Computed properties of Pt2CuAl6 (I4/mmm)

The starting structure is that of PtAl2 (Fm-3m), with 1/3 of the Pt replaced by Cu in one ordered arrangement.

The geometry is from PBE (420 eV cutoff) under symmetry constraints. Values from the machine-learned potential SevenNet-0 and r2SCAN follow a separate relaxation.

Computing times, on virtual CPUs of a shared Intel Xeon (Granite Rapids) server
Method | k-points | One run
PBE | 8×8×8 | 62 s on 1 CPU
r2SCAN | 8×8×8 | 41 s on 1 CPU
SevenNet-0 | n/a | under 1 s on 1 CPU
One run is the wall time to compute the 9-atom cell from scratch, at fixed geometry with those k-points, plus any analysis of its bands, orbitals and charges, which differs between methods.

The density of states is a broadened average over interpolated bands, and can be 20% or more from the value at the Fermi level itself. PBE: This metal's shear constants change too much with the k-mesh or smearing to give.

The crystal is tetragonal, I4/mmm (No. 139), with a = 4.160 Å, c = 17.767 Å. Its sites are Al 8g (0, 1/2, 0.0802), 4d (0, 1/2, 1/4); Cu 2a (0, 0, 0); Pt 4e (0, 0, 0.3351).

Property | Method and value
Formation energy (eV/atom) | PBE gives −0.658, SevenNet-0 gives −0.700, r2SCAN gives −0.719
Volume per atom (Å³) | PBE gives 17.08, SevenNet-0 gives 17.01, r2SCAN gives 16.70
Bulk modulus (GPa) | PBE gives 116, SevenNet-0 gives 111, r2SCAN gives 128
Density of states at E_F (states/eV per atom) | PBE gives 0.37, r2SCAN gives 0.35
Highest phonon at Γ (cm⁻¹) | PBE gives 302, SevenNet-0 gives 294, r2SCAN gives 315

It has no band gap in PBE.

At 0 K, PBE finds no imaginary vibration at the zone centre.